Relaxed structures: In2AlSb3

Films of In2AlSb3 were cut with (001), (010) or (100) faces. Each has the bulk's composition, and bare surfaces. Indices refer to the conventional cell of the ordered crystal (Pmmn). The in-plane lattice was held at the bulk's, and all atoms relaxed.

The (001) surface of In2AlSb3 (Pmmn), 10.5 Å film, relaxed in PBEsol:
12
Lattice="5.0088 0 0 0 5.8556 0 0 0 21.9124" pbc="T T F"
Sb 2.504 0 6.515
In 2.504 2.928 7.103
In 0 0 8.032
Sb 0 2.928 8.807
Sb 2.504 0 10.104
Al 2.504 2.928 10.357
Al 0 0 11.555
Sb 0 2.928 11.808
Sb 2.504 0 13.105
In 2.504 2.928 13.881
In 0 0 14.81
Sb 0 2.928 15.397

The (010) surface of In2AlSb3 (Pmmn), 11.7 Å film, relaxed in PBEsol:
24
Lattice="10.5215 0 0 0 5.0088 0 0 0 21.7835" pbc="T T F"
Sb 7.554 0 6.245
Sb 0.898 0 6.35
Sb 4.582 0 6.29
In 9.499 2.504 6.645
In 2.663 2.504 6.676
Al 6.063 2.504 6.945
Al 4.485 0 9.108
In 1.073 0 9.234
In 7.963 0 9.173
Sb 2.962 2.504 9.619
Sb 9.679 2.504 9.607
Sb 5.973 2.504 9.701
Sb 4.549 0 12.083
Sb 0.842 0 12.177
Sb 7.56 0 12.164
In 9.448 2.504 12.549
In 2.558 2.504 12.611
Al 6.036 2.504 12.676
Al 4.459 0 14.838
In 1.022 0 15.138
In 7.858 0 15.108
Sb 9.624 2.504 15.434
Sb 2.967 2.504 15.538
Sb 5.94 2.504 15.494
